Crystal record: TiFeCoSi (P4222)

This crystal was modelled from TiFeCoSi (F-43m) by rearranging the Si and Ti atoms into a pattern of space group P4222.

Method
Quantum ESPRESSO relaxed the cell in PBEsol, with GBRV 1.5 ultrasoft PBEsol pseudopotentials, cutoffs of 40 Ry for the orbitals and 320 Ry for the density, and Gaussian smearing of 0.1 eV. That geometry also served for r2SCAN (VASP). A copy was also relaxed with the machine-learned potential SevenNet-0.

Computing times, on virtual CPUs of a shared Intel Xeon server
Method | k-points | One run
PBEsol (Quantum ESPRESSO) | 6×6×6 | 4.9 min on 16 CPUs
r2SCAN (VASP) | 6×6×6 | not given
OFR2 (VASP) | 6×6×6 | not given
SevenNet-0 | n/a | under 1 s on 1 CPU
PBEsol+DMFT (w2dynamics) | 6×6×6 | not given
One run is the wall time to compute the 16-atom cell from scratch, at fixed geometry with those k-points, plus any analysis of its bands, orbitals and charges, which differs between methods. DMFT's k-points and times are for primitive cells, which can have fewer atoms, and one run covers its bands and all the iterations of its loop.

The spins were started parallel, and another order may lie lower.

Structure
The crystal is tetragonal (P4222). Its primitive cell in fractional coordinates:
a, b, c = 5.687, 5.687, 5.633 Å; α, β, γ = 90°, 90°, 90°
Si 0.5 0.5 0.5
Si 0.5 0 0
Si 0 0 0
Si 0.5 0 0.5
Ti 0 0.5 0
Ti 0 0 0.5
Ti 0 0.5 0.5
Ti 0.5 0.5 0
Fe 0.2536 0.7536 0.75
Fe 0.2536 0.2464 0.25
Fe 0.7464 0.7536 0.25
Fe 0.7464 0.2464 0.75
Co 0.7368 0.2368 0.25
Co 0.7368 0.7632 0.75
Co 0.2632 0.2368 0.75
Co 0.2632 0.7632 0.25

Properties
Property | Method and value
Formation energy (eV/atom) | PBEsol gives −0.577, SevenNet-0 gives −0.579
Spin moment per atom (μB) | PBEsol gives 0.21, r2SCAN gives 0.25
Volume per atom (Å³) | PBEsol gives 11.39, SevenNet-0 gives 11.63
Bulk modulus (GPa) | SevenNet-0 gives 199

It has no band gap in PBEsol, and the states at the Fermi level are mainly Co d, Fe d and Ti d. Dynamical mean-field theory (PBEsol+DMFT in w2dynamics; U = 7.3 eV and J = 0.88 eV on Co d; U = 6.6 eV and J = 0.82 eV on Fe d; U = 3.7 eV and J = 0.57 eV on Ti d) describes the paramagnet at 600 K. Such results depend on U and J. The paramagnet is a Fermi liquid. It has a mass enhancement of 1.5 and no large unscreened d moment.

Stability
At 0 K, SevenNet-0 finds no imaginary vibration at the zone centre. In PBEsol another ordering, of space group F-43m, lies 138 meV/atom lower.